Relaxed structures: Pd3ZnO4

In Pd3ZnO4, every Pd atom was replaced by Ni or Pt. Each began in the structure of Pd3ZnO4, and the atoms and the lattice relaxed within its symmetry.

Pt3ZnO4 (Pm-3n), unstable to distortion according to a learned potential, relaxed in PBE:
{"group": "Pm-3n", "cell": {"a": 5.794}, "sites": [["O", "8e", 0.25, 0.25, 0.25], ["Pt", "6c", 0, 0.5, 0.25], ["Zn", "2a", 0, 0, 0]]}

Pt3ZnO4 (Pm-3n), held on the lattice of Pd3ZnO4, relaxed in PBE:
{"group": "Pm-3n", "cell": {"a": 5.747}, "sites": [["O", "8e", 0.25, 0.25, 0.25], ["Pt", "6c", 0, 0.5, 0.25], ["Zn", "2a", 0, 0, 0]]}
